Relaxed structures: ZrCuSn

One point defect at a time was put into ZrCuSn: Cu vacancy; Zr vacancy. The perfect cell has 36 atoms. Its lattice was held, and the atoms relaxed.

ZrCuSn (P63mc), relaxed in r2SCAN+SOC:
{"group": "P6_3mc", "cell": {"a": 4.448, "c": 6.572}, "sites": [["Cu", "2b", "1/3", "2/3", 0.8107], ["Sn", "2b", "1/3", "2/3", 0.2402], ["Zr", "2a", 0, 0, 0.4975]]}

A neutral Cu vacancy in ZrCuSn (P63mc), 36-atom cell, relaxed in r2SCAN:
{"group": "P31m", "cell": {"a": 7.705, "c": 13.142}, "sites": [["Cu", "1a", 0, 0, 0.5932], ["Cu", "2b", "1/3", "2/3", 0.0952], ["Cu", "2b", "1/3", "2/3", 0.5928], ["Cu", "3c", 0, 0.3308, 0.3417], ["Cu", "3c", 0, 0.3337, 0.8437], ["Sn", "1a", 0, 0, 0.3805], ["Sn", "1a", 0, 0, 0.8781], ["Sn", "2b", "1/3", "2/3", 0.3796], ["Sn", "2b", "1/3", "2/3", 0.8847], ["Sn", "3c", 0, 0.326, 0.1287], ["Sn", "3c", 0, 0.3328, 0.6303], ["Zr", "3c", 0, 0.663, 0.2501], ["Zr", "3c", 0, 0.6648, 0.7516], ["Zr", "3c", 0, 0.6659, 0.5021], ["Zr", "3c", 0, 0.6797, 0.0037]]}

A neutral Cu vacancy in ZrCuSn (P63mc), 36-atom cell, relaxed in PBEsol:
{"group": "P31m", "cell": {"a": 7.652, "c": 12.959}, "sites": [["Cu", "1a", 0, 0, 0.5956], ["Cu", "2b", "1/3", "2/3", 0.0986], ["Cu", "2b", "1/3", "2/3", 0.5956], ["Cu", "3c", 0, 0.3305, 0.3442], ["Cu", "3c", 0, 0.3336, 0.847], ["Sn", "1a", 0, 0, 0.3792], ["Sn", "1a", 0, 0, 0.878], ["Sn", "2b", "1/3", "2/3", 0.3786], ["Sn", "2b", "1/3", "2/3", 0.8831], ["Sn", "3c", 0, 0.322, 0.1274], ["Sn", "3c", 0, 0.3328, 0.6294], ["Zr", "3c", 0, 0.6611, 0.2488], ["Zr", "3c", 0, 0.6651, 0.7502], ["Zr", "3c", 0, 0.6659, 0.5004], ["Zr", "3c", 0, 0.6755, 0.0017]]}

A neutral Cu vacancy in ZrCuSn (P63mc), 36-atom cell, relaxed in r2SCAN+SOC:
{"group": "P31m", "cell": {"a": 7.704, "c": 13.144}, "sites": [["Cu", "1a", 0, 0, 0.5932], ["Cu", "2b", "1/3", "2/3", 0.0951], ["Cu", "2b", "1/3", "2/3", 0.5928], ["Cu", "3c", 0, 0.3308, 0.3416], ["Cu", "3c", 0, 0.3337, 0.8436], ["Sn", "1a", 0, 0, 0.3805], ["Sn", "1a", 0, 0, 0.8781], ["Sn", "2b", "1/3", "2/3", 0.3796], ["Sn", "2b", "1/3", "2/3", 0.8847], ["Sn", "3c", 0, 0.3261, 0.1288], ["Sn", "3c", 0, 0.3328, 0.6303], ["Zr", "3c", 0, 0.663, 0.2502], ["Zr", "3c", 0, 0.6648, 0.7516], ["Zr", "3c", 0, 0.6659, 0.5021], ["Zr", "3c", 0, 0.6798, 0.0037]]}

A neutral Zr vacancy in ZrCuSn (P63mc), 36-atom cell, relaxed in r2SCAN:
{"group": "P31m", "cell": {"a": 7.705, "c": 13.142}, "sites": [["Cu", "3c", 0, 0.3319, 0.5916], ["Cu", "3c", 0, 0.3356, 0.095], ["Cu", "3c", 0, 0.6589, 0.839], ["Cu", "3c", 0, 0.6659, 0.342], ["Sn", "3c", 0, 0.3188, 0.8896], ["Sn", "3c", 0, 0.3338, 0.3804], ["Sn", "3c", 0, 0.6654, 0.6306], ["Sn", "3c", 0, 0.6741, 0.1288], ["Zr", "1a", 0, 0, 0.2515], ["Zr", "1a", 0, 0, 0.5017], ["Zr", "1a", 0, 0, 0.7489], ["Zr", "2b", "1/3", "2/3", 0.0016], ["Zr", "2b", "1/3", "2/3", 0.2489], ["Zr", "2b", "1/3", "2/3", 0.5022], ["Zr", "2b", "1/3", "2/3", 0.7556]]}

A neutral Zr vacancy in ZrCuSn (P63mc), 36-atom cell, relaxed in PBEsol:
{"group": "P31m", "cell": {"a": 7.652, "c": 12.959}, "sites": [["Cu", "3c", 0, 0.332, 0.594], ["Cu", "3c", 0, 0.337, 0.098], ["Cu", "3c", 0, 0.6571, 0.8413], ["Cu", "3c", 0, 0.6659, 0.3438], ["Sn", "3c", 0, 0.3168, 0.8897], ["Sn", "3c", 0, 0.3337, 0.3793], ["Sn", "3c", 0, 0.6654, 0.6297], ["Sn", "3c", 0, 0.6746, 0.1269], ["Zr", "1a", 0, 0, 0.25], ["Zr", "1a", 0, 0, 0.5002], ["Zr", "1a", 0, 0, 0.7481], ["Zr", "2b", "1/3", "2/3", 0.2473], ["Zr", "2b", "1/3", "2/3", 0.5005], ["Zr", "2b", "1/3", "2/3", 0.7543], ["Zr", "2b", "1/3", "2/3", 0.9998]]}

A neutral Zr vacancy in ZrCuSn (P63mc), 36-atom cell, relaxed in r2SCAN+SOC:
{"group": "P31m", "cell": {"a": 7.704, "c": 13.144}, "sites": [["Cu", "3c", 0, 0.3319, 0.5916], ["Cu", "3c", 0, 0.3354, 0.0948], ["Cu", "3c", 0, 0.6589, 0.839], ["Cu", "3c", 0, 0.6659, 0.342], ["Sn", "3c", 0, 0.3188, 0.8896], ["Sn", "3c", 0, 0.3338, 0.3804], ["Sn", "3c", 0, 0.6654, 0.6306], ["Sn", "3c", 0, 0.6739, 0.1289], ["Zr", "1a", 0, 0, 0.2514], ["Zr", "1a", 0, 0, 0.5017], ["Zr", "1a", 0, 0, 0.749], ["Zr", "2b", "1/3", "2/3", 0.0016], ["Zr", "2b", "1/3", "2/3", 0.2489], ["Zr", "2b", "1/3", "2/3", 0.5022], ["Zr", "2b", "1/3", "2/3", 0.7556]]}
